Relaxed structures: Hf

Films of Hf with (0001) faces were cut to different thicknesses. Each has the bulk's composition, and bare surfaces. The in-plane lattice was held at the bulk's, and all atoms relaxed.

Hf (P6/mmm), relaxed in LDA (GPAW):
{"group": "P6/mmm", "cell": {"a": 4.86, "c": 3.032}, "sites": [["Hf", "1b", 0, 0, 0.5], ["Hf", "2c", "1/3", "2/3", 0]]}

The (0001) surface of Hf (P6/mmm), 7.1 Å film, relaxed in LDA (GPAW):
7
Lattice="4.8604 0 0 -2.4302 4.2092 0 0 0 19.0662" pbc="T T F"
Hf 0 0 6.666
Hf 2.43 1.403 8.002
Hf 0 2.806 8.002
Hf 0 0 9.533
Hf 2.43 1.403 11.064
Hf 0 2.806 11.064
Hf 0 0 12.4

The (0001) surface of Hf (P6/mmm), 10.1 Å film, relaxed in LDA (GPAW):
10
Lattice="4.8604 0 0 -2.4302 4.2092 0 0 0 22.0993" pbc="T T F"
Hf 0 0 6.694
Hf 2.43 1.403 8.028
Hf 0 2.806 8.028
Hf 0 0 9.537
Hf 2.43 1.403 11.05
Hf 0 2.806 11.05
Hf 0 0 12.562
Hf 2.43 1.403 14.071
Hf 0 2.806 14.071
Hf 0 0 15.405

The (0001) surface of Hf (P6/mmm), 13.1 Å film, relaxed in LDA (GPAW):
13
Lattice="4.8604 0 0 -2.4302 4.2092 0 0 0 25.1325" pbc="T T F"
Hf 0 0 6.687
Hf 2.43 1.403 8.024
Hf 0 2.806 8.024
Hf 0 0 9.542
Hf 2.43 1.403 11.053
Hf 0 2.806 11.053
Hf 0 0 12.566
Hf 2.43 1.403 14.079
Hf 0 2.806 14.079
Hf 0 0 15.591
Hf 2.43 1.403 17.108
Hf 0 2.806 17.108
Hf 0 0 18.446

The (0001) surface of Hf (P6/mmm), 16.2 Å film, relaxed in LDA (GPAW):
16
Lattice="4.8604 0 0 -2.4302 4.2092 0 0 0 28.1656" pbc="T T F"
Hf 0 0 6.691
Hf 2.43 1.403 8.024
Hf 0 2.806 8.024
Hf 0 0 9.542
Hf 2.43 1.403 11.054
Hf 0 2.806 11.054
Hf 0 0 12.578
Hf 2.43 1.403 14.083
Hf 0 2.806 14.083
Hf 0 0 15.588
Hf 2.43 1.403 17.111
Hf 0 2.806 17.111
Hf 0 0 18.623
Hf 2.43 1.403 20.141
Hf 0 2.806 20.141
Hf 0 0 21.475
